Relaxed structures: C3H5N3O8

Biaxial strain was applied to C3H5N3O8 in the (001) plane. Positive strain is tensile. The atoms and the rest of the lattice relaxed, so that the only stress is the imposed one.

C3H5N3O8 (Cmc21), relaxed in r2SCAN+rVV10:
{"group": "Cmc2_1", "cell": {"a": 13.911, "b": 9.369, "c": 5.67}, "sites": [["C", "4a", 0, 0.2719, 0.9315], ["C", "8b", 0.088, 0.1985, 0.8288], ["H", "4a", 0, 0.3868, 0.9041], ["H", "8b", 0.087, 0.2089, 0.6378], ["H", "8b", 0.0888, 0.086, 0.8765], ["N", "4a", 0, 0.2501, 0.196], ["N", "8b", 0.2115, 0.3758, 0.8082], ["O", "4a", 0, 0.1269, 0.2681], ["O", "4a", 0, 0.3553, 0.3219], ["O", "8b", 0.1588, 0.4335, 0.6707], ["O", "8b", 0.1771, 0.2502, 0.9221], ["O", "8b", 0.2087, 0.0937, 0.3703]]}

C3H5N3O8 (Cmc21), -0.5% biaxial strain in the (001) plane, relaxed in r2SCAN+D3(BJ):
{"group": "Cmc2_1", "cell": {"a": 13.905, "b": 9.405, "c": 5.746}, "sites": [["C", "4a", 0, 0.2715, 0.0684], ["C", "8b", 0.088, 0.1992, 0.1713], ["H", "4a", 0, 0.386, 0.0935], ["H", "8b", 0.0867, 0.2108, 0.3595], ["H", "8b", 0.0889, 0.0869, 0.1264], ["N", "4a", 0, 0.2485, 0.8075], ["N", "8b", 0.2117, 0.3757, 0.1901], ["O", "4a", 0, 0.1256, 0.7377], ["O", "4a", 0, 0.3528, 0.6822], ["O", "8b", 0.1591, 0.4336, 0.3257], ["O", "8b", 0.1771, 0.2502, 0.079], ["O", "8b", 0.2087, 0.0941, 0.6281]]}

C3H5N3O8 (Cmc21), -0.5% biaxial strain in the (001) plane, relaxed in rVV10:
{"group": "Cmc2_1", "cell": {"a": 13.987, "b": 9.401, "c": 5.753}, "sites": [["C", "4a", 0, 0.2707, 0.9305], ["C", "8b", 0.0882, 0.1973, 0.8288], ["H", "4a", 0, 0.3858, 0.9023], ["H", "8b", 0.0877, 0.2094, 0.6396], ["H", "8b", 0.0887, 0.084, 0.8726], ["N", "4a", 0, 0.2508, 0.1946], ["N", "8b", 0.2137, 0.3771, 0.8087], ["O", "4a", 0, 0.1268, 0.2698], ["O", "4a", 0, 0.358, 0.3186], ["O", "8b", 0.1608, 0.4355, 0.6713], ["O", "8b", 0.1776, 0.2476, 0.9241], ["O", "8b", 0.2061, 0.0935, 0.3724]]}

C3H5N3O8 (Cmc21), -0.5% biaxial strain in the (001) plane, relaxed in r2SCAN+rVV10:
{"group": "Cmc2_1", "cell": {"a": 13.838, "b": 9.322, "c": 5.688}, "sites": [["C", "4a", 0, 0.2725, 0.932], ["C", "8b", 0.0882, 0.1987, 0.829], ["H", "4a", 0, 0.3881, 0.9054], ["H", "8b", 0.087, 0.2093, 0.6385], ["H", "8b", 0.0889, 0.0856, 0.8764], ["N", "4a", 0, 0.25, 0.1956], ["N", "8b", 0.2124, 0.3765, 0.8082], ["O", "4a", 0, 0.126, 0.2667], ["O", "4a", 0, 0.3554, 0.3219], ["O", "8b", 0.1592, 0.435, 0.672], ["O", "8b", 0.178, 0.2502, 0.9212], ["O", "8b", 0.2073, 0.093, 0.3693]]}

C3H5N3O8 (Cmc21), -1% biaxial strain in the (001) plane, relaxed in r2SCAN+D3(BJ):
{"group": "Cmc2_1", "cell": {"a": 13.835, "b": 9.357, "c": 5.766}, "sites": [["C", "4a", 0, 0.2724, 0.9322], ["C", "8b", 0.0882, 0.1998, 0.8286], ["H", "4a", 0, 0.3876, 0.9083], ["H", "8b", 0.0867, 0.2121, 0.6412], ["H", "8b", 0.0889, 0.0868, 0.8724], ["N", "4a", 0, 0.2483, 0.1919], ["N", "8b", 0.2127, 0.3766, 0.8102], ["O", "4a", 0, 0.1245, 0.2602], ["O", "4a", 0, 0.3526, 0.3179], ["O", "8b", 0.1598, 0.4354, 0.6759], ["O", "8b", 0.1779, 0.2504, 0.9203], ["O", "8b", 0.2071, 0.0935, 0.3714]]}

C3H5N3O8 (Cmc21), -1% biaxial strain in the (001) plane, relaxed in rVV10:
{"group": "Cmc2_1", "cell": {"a": 13.916, "b": 9.354, "c": 5.775}, "sites": [["C", "4a", 0, 0.2718, 0.0691], ["C", "8b", 0.0884, 0.1983, 0.1719], ["H", "4a", 0, 0.3876, 0.0956], ["H", "8b", 0.0877, 0.2116, 0.3602], ["H", "8b", 0.0886, 0.0842, 0.1301], ["N", "4a", 0, 0.2503, 0.8064], ["N", "8b", 0.2148, 0.3781, 0.1902], ["O", "4a", 0, 0.1254, 0.7332], ["O", "4a", 0, 0.3575, 0.6813], ["O", "8b", 0.1616, 0.4379, 0.3254], ["O", "8b", 0.1785, 0.2476, 0.077], ["O", "8b", 0.2044, 0.0933, 0.6272]]}

C3H5N3O8 (Cmc21), -1% biaxial strain in the (001) plane, relaxed in r2SCAN+rVV10:
{"group": "Cmc2_1", "cell": {"a": 13.768, "b": 9.275, "c": 5.708}, "sites": [["C", "4a", 0, 0.2735, 0.9326], ["C", "8b", 0.0884, 0.1993, 0.8289], ["H", "4a", 0, 0.3897, 0.9072], ["H", "8b", 0.0869, 0.2105, 0.6392], ["H", "8b", 0.0889, 0.0855, 0.8752], ["N", "4a", 0, 0.2499, 0.195], ["N", "8b", 0.2134, 0.3774, 0.8084], ["O", "4a", 0, 0.1251, 0.2647], ["O", "4a", 0, 0.3554, 0.3219], ["O", "8b", 0.1598, 0.4367, 0.6736], ["O", "8b", 0.1788, 0.2504, 0.9204], ["O", "8b", 0.2058, 0.0925, 0.3687]]}

C3H5N3O8 (Cmc21), -1.5% biaxial strain in the (001) plane, relaxed in r2SCAN+D3(BJ):
{"group": "Cmc2_1", "cell": {"a": 13.765, "b": 9.31, "c": 5.8}, "sites": [["C", "4a", 0, 0.274, 0.9321], ["C", "8b", 0.0883, 0.2019, 0.8264], ["H", "4a", 0, 0.39, 0.9118], ["H", "8b", 0.0868, 0.2171, 0.6406], ["H", "8b", 0.0886, 0.0878, 0.8654], ["N", "4a", 0, 0.2467, 0.1895], ["N", "8b", 0.2142, 0.3782, 0.8137], ["O", "4a", 0, 0.1217, 0.2536], ["O", "4a", 0, 0.3502, 0.3179], ["O", "8b", 0.1612, 0.4398, 0.683], ["O", "8b", 0.1788, 0.2504, 0.919], ["O", "8b", 0.2049, 0.0935, 0.3748]]}

C3H5N3O8 (Cmc21), -1.5% biaxial strain in the (001) plane, relaxed in rVV10:
{"group": "Cmc2_1", "cell": {"a": 13.846, "b": 9.307, "c": 5.82}, "sites": [["C", "4a", 0, 0.2739, 0.9306], ["C", "8b", 0.0886, 0.2012, 0.8252], ["H", "4a", 0, 0.3907, 0.9089], ["H", "8b", 0.0878, 0.2183, 0.6391], ["H", "8b", 0.0881, 0.0857, 0.8607], ["N", "4a", 0, 0.2482, 0.1904], ["N", "8b", 0.2168, 0.3799, 0.8146], ["O", "4a", 0, 0.1217, 0.2578], ["O", "4a", 0, 0.3541, 0.3189], ["O", "8b", 0.1636, 0.443, 0.6832], ["O", "8b", 0.1794, 0.2477, 0.9216], ["O", "8b", 0.2017, 0.0936, 0.3777]]}

C3H5N3O8 (Cmc21), -1.5% biaxial strain in the (001) plane, relaxed in r2SCAN+rVV10:
{"group": "Cmc2_1", "cell": {"a": 13.699, "b": 9.228, "c": 5.733}, "sites": [["C", "4a", 0, 0.2749, 0.9332], ["C", "8b", 0.0886, 0.2007, 0.828], ["H", "4a", 0, 0.3919, 0.9102], ["H", "8b", 0.0869, 0.2135, 0.6393], ["H", "8b", 0.0886, 0.086, 0.8716], ["N", "4a", 0, 0.249, 0.1939], ["N", "8b", 0.2147, 0.3786, 0.8099], ["O", "4a", 0, 0.1231, 0.2606], ["O", "4a", 0, 0.3541, 0.3225], ["O", "8b", 0.1608, 0.4396, 0.6774], ["O", "8b", 0.1797, 0.2505, 0.9194], ["O", "8b", 0.2038, 0.0922, 0.3696]]}

C3H5N3O8 (Cmc21), -1.5% biaxial strain in the (001) plane, other dimensions held, relaxed in r2SCAN+D3(BJ):
{"group": "Cmc2_1", "cell": {"a": 13.765, "b": 9.31, "c": 5.728}, "sites": [["C", "4a", 0, 0.2732, 0.9324], ["C", "8b", 0.0884, 0.2, 0.8279], ["H", "4a", 0, 0.389, 0.9087], ["H", "8b", 0.0869, 0.2125, 0.6393], ["H", "8b", 0.0889, 0.0865, 0.8718], ["N", "4a", 0, 0.2485, 0.1935], ["N", "8b", 0.2134, 0.3774, 0.8102], ["O", "4a", 0, 0.124, 0.2616], ["O", "4a", 0, 0.3531, 0.321], ["O", "8b", 0.16, 0.4372, 0.6766], ["O", "8b", 0.1788, 0.2503, 0.9198], ["O", "8b", 0.2058, 0.0929, 0.371]]}

C3H5N3O8 (Cmc21), -1.5% biaxial strain in the (001) plane, other dimensions held, relaxed in rVV10:
{"group": "Cmc2_1", "cell": {"a": 13.846, "b": 9.307, "c": 5.735}, "sites": [["C", "4a", 0, 0.2726, 0.9309], ["C", "8b", 0.0886, 0.1984, 0.8273], ["H", "4a", 0, 0.389, 0.9044], ["H", "8b", 0.0878, 0.2117, 0.6378], ["H", "8b", 0.0885, 0.0837, 0.8694], ["N", "4a", 0, 0.2506, 0.1952], ["N", "8b", 0.2155, 0.3788, 0.81], ["O", "4a", 0, 0.1249, 0.2682], ["O", "4a", 0, 0.358, 0.3218], ["O", "8b", 0.1616, 0.4396, 0.6753], ["O", "8b", 0.1793, 0.2473, 0.9226], ["O", "8b", 0.2031, 0.0927, 0.3726]]}

C3H5N3O8 (Cmc21), -1.5% biaxial strain in the (001) plane, other dimensions held, relaxed in r2SCAN+rVV10:
{"group": "Cmc2_1", "cell": {"a": 13.699, "b": 9.228, "c": 5.672}, "sites": [["C", "4a", 0, 0.2743, 0.9332], ["C", "8b", 0.0887, 0.1994, 0.8288], ["H", "4a", 0, 0.3911, 0.9076], ["H", "8b", 0.087, 0.2102, 0.6379], ["H", "8b", 0.0889, 0.0852, 0.8761], ["N", "4a", 0, 0.2503, 0.197], ["N", "8b", 0.214, 0.3782, 0.8075], ["O", "4a", 0, 0.1248, 0.2667], ["O", "4a", 0, 0.3561, 0.3252], ["O", "8b", 0.1598, 0.438, 0.6729], ["O", "8b", 0.1797, 0.2505, 0.92], ["O", "8b", 0.2045, 0.0916, 0.367]]}
